Relaxed structures: Ag2VPO6

Biaxial strain was applied to Ag2VPO6 in the (100) plane. Positive strain is tensile. The atoms and the rest of the lattice relaxed, so that the only stress is the imposed one.

Ag2VPO6 (C2/m), -1% biaxial strain in the (100) plane, relaxed in HSE06 (VASP):
{"group": "C2/m", "cell": {"a": 12.703, "b": 6.194, "c": 6.33, "beta": 91.01}, "sites": [["Ag", "8j", 0.1252, 0.2431, 0.8755], ["O", "4i", 0.0079, 0.5, 0.7044], ["O", "4i", 0.1023, 0, 0.1319], ["O", "4i", 0.1912, 0.5, 0.2093], ["O", "4i", 0.2249, 0.5, 0.6661], ["O", "8j", 0.1186, 0.198, 0.4759], ["P", "4i", 0.1544, 0, 0.3494], ["V", "4i", 0.1127, 0.5, 0.4062]]}

Ag2VPO6 (C2/m), -1% biaxial strain in the (100) plane, relaxed in PBEsol (VASP):
{"group": "C2/m", "cell": {"a": 12.689, "b": 6.186, "c": 6.158, "beta": 92.41}, "sites": [["Ag", "8j", 0.1419, 0.2445, 0.8826], ["O", "4i", 0.0169, 0.5, 0.709], ["O", "4i", 0.096, 0, 0.121], ["O", "4i", 0.185, 0.5, 0.1984], ["O", "4i", 0.2271, 0.5, 0.6688], ["O", "8j", 0.116, 0.1989, 0.4795], ["P", "4i", 0.1508, 0, 0.3479], ["V", "4i", 0.1069, 0.5, 0.4062]]}

Ag2VPO6 (C2/m), -1% biaxial strain in the (100) plane, relaxed in r2SCAN (VASP):
{"group": "C2/m", "cell": {"a": 12.429, "b": 6.192, "c": 6.257, "beta": 90.19}, "sites": [["Ag", "8j", 0.125, 0.2449, 0.8873], ["O", "4i", 0.0093, 0.5, 0.7073], ["O", "4i", 0.0914, 0, 0.1406], ["O", "4i", 0.1983, 0.5, 0.2118], ["O", "4i", 0.2263, 0.5, 0.677], ["O", "8j", 0.1179, 0.1986, 0.4861], ["P", "4i", 0.1508, 0, 0.3538], ["V", "4i", 0.1137, 0.5, 0.4128]]}

Ag2VPO6 (C2/m), +1% biaxial strain in the (100) plane, relaxed in HSE06 (VASP):
{"group": "C2/m", "cell": {"a": 12.531, "b": 6.319, "c": 6.457, "beta": 91.59}, "sites": [["Ag", "8j", 0.1221, 0.2413, 0.8707], ["O", "4i", 0.0082, 0.5, 0.7017], ["O", "4i", 0.1066, 0, 0.1262], ["O", "4i", 0.1936, 0.5, 0.2129], ["O", "4i", 0.2212, 0.5, 0.6638], ["O", "8j", 0.1194, 0.1965, 0.4649], ["P", "4i", 0.1555, 0, 0.3446], ["V", "4i", 0.1151, 0.5, 0.4055]]}

Ag2VPO6 (C2/m), +1% biaxial strain in the (100) plane, relaxed in PBEsol (VASP):
{"group": "C2/m", "cell": {"a": 12.451, "b": 6.311, "c": 6.282, "beta": 92.03}, "sites": [["Ag", "8j", 0.1388, 0.2472, 0.8823], ["O", "4i", 0.0159, 0.5, 0.7053], ["O", "4i", 0.0998, 0, 0.1177], ["O", "4i", 0.1903, 0.5, 0.204], ["O", "4i", 0.223, 0.5, 0.67], ["O", "8j", 0.117, 0.1979, 0.4699], ["P", "4i", 0.1517, 0, 0.344], ["V", "4i", 0.1101, 0.5, 0.4073]]}

Ag2VPO6 (C2/m), +1% biaxial strain in the (100) plane, relaxed in r2SCAN (VASP):
{"group": "C2/m", "cell": {"a": 12.219, "b": 6.317, "c": 6.385, "beta": 90.6}, "sites": [["Ag", "8j", 0.1159, 0.2439, 0.1182], ["O", "4i", 0.0075, 0.5, 0.2963], ["O", "4i", 0.0964, 0, 0.863], ["O", "4i", 0.2049, 0.5, 0.7815], ["O", "4i", 0.2216, 0.5, 0.323], ["O", "8j", 0.1186, 0.1973, 0.5234], ["P", "4i", 0.1524, 0, 0.6501], ["V", "4i", 0.1173, 0.5, 0.5861]]}

Ag2VPO6 (C2/m), +2% biaxial strain in the (100) plane, relaxed in HSE06 (VASP):
{"group": "C2/m", "cell": {"a": 12.46, "b": 6.382, "c": 6.521, "beta": 92.02}, "sites": [["Ag", "8j", 0.1214, 0.2402, 0.8681], ["O", "4i", 0.0082, 0.5, 0.7008], ["O", "4i", 0.1084, 0, 0.1234], ["O", "4i", 0.1946, 0.5, 0.2147], ["O", "4i", 0.2198, 0.5, 0.6624], ["O", "8j", 0.1196, 0.1957, 0.4595], ["P", "4i", 0.1557, 0, 0.3423], ["V", "4i", 0.1162, 0.5, 0.4049]]}

Ag2VPO6 (C2/m), +2% biaxial strain in the (100) plane, relaxed in PBEsol (VASP):
{"group": "C2/m", "cell": {"a": 12.358, "b": 6.374, "c": 6.344, "beta": 91.9}, "sites": [["Ag", "8j", 0.138, 0.2487, 0.8825], ["O", "4i", 0.0153, 0.5, 0.7038], ["O", "4i", 0.1019, 0, 0.1157], ["O", "4i", 0.1927, 0.5, 0.2068], ["O", "4i", 0.2212, 0.5, 0.6702], ["O", "8j", 0.1174, 0.1973, 0.4648], ["P", "4i", 0.152, 0, 0.3418], ["V", "4i", 0.1115, 0.5, 0.4075]]}

Ag2VPO6 (C2/m), +2% biaxial strain in the (100) plane, relaxed in r2SCAN (VASP):
{"group": "C2/m", "cell": {"a": 12.134, "b": 6.38, "c": 6.448, "beta": 90.55}, "sites": [["Ag", "8j", 0.1142, 0.2421, 0.1213], ["O", "4i", 0.0072, 0.5, 0.2978], ["O", "4i", 0.0977, 0, 0.8648], ["O", "4i", 0.2071, 0.5, 0.7782], ["O", "4i", 0.2202, 0.5, 0.3235], ["O", "8j", 0.1188, 0.1967, 0.5278], ["P", "4i", 0.1525, 0, 0.652], ["V", "4i", 0.1184, 0.5, 0.5857]]}

Ag2VPO6 (C2/m), +2% biaxial strain in the (100) plane, other dimensions held, relaxed in HSE06 (VASP):
{"group": "C2/m", "cell": {"a": 12.607, "b": 6.382, "c": 6.522, "beta": 91.26}, "sites": [["Ag", "8j", 0.1225, 0.2414, 0.8673], ["O", "4i", 0.0073, 0.5, 0.6999], ["O", "4i", 0.1123, 0, 0.1231], ["O", "4i", 0.1933, 0.5, 0.2129], ["O", "4i", 0.2196, 0.5, 0.6607], ["O", "8j", 0.1201, 0.1957, 0.4592], ["P", "4i", 0.1572, 0, 0.3422], ["V", "4i", 0.1154, 0.5, 0.4042]]}

Ag2VPO6 (C2/m), +2% biaxial strain in the (100) plane, other dimensions held, relaxed in PBEsol (VASP):
{"group": "C2/m", "cell": {"a": 12.56, "b": 6.374, "c": 6.344, "beta": 92.23}, "sites": [["Ag", "8j", 0.142, 0.2498, 0.8803], ["O", "4i", 0.0165, 0.5, 0.7025], ["O", "4i", 0.1063, 0, 0.1115], ["O", "4i", 0.1873, 0.5, 0.2019], ["O", "4i", 0.2216, 0.5, 0.6654], ["O", "8j", 0.1174, 0.1972, 0.4614], ["P", "4i", 0.1532, 0, 0.3402], ["V", "4i", 0.1094, 0.5, 0.4048]]}

Ag2VPO6 (C2/m), +2% biaxial strain in the (100) plane, other dimensions held, relaxed in r2SCAN (VASP):
{"group": "C2/m", "cell": {"a": 12.311, "b": 6.38, "c": 6.448, "beta": 90.48}, "sites": [["Ag", "8j", 0.1134, 0.2434, 0.1228], ["O", "4i", 0.0075, 0.5, 0.2982], ["O", "4i", 0.1023, 0, 0.868], ["O", "4i", 0.2038, 0.5, 0.7811], ["O", "4i", 0.22, 0.5, 0.3276], ["O", "8j", 0.1189, 0.1964, 0.5299], ["P", "4i", 0.1542, 0, 0.6529], ["V", "4i", 0.1175, 0.5, 0.5875]]}
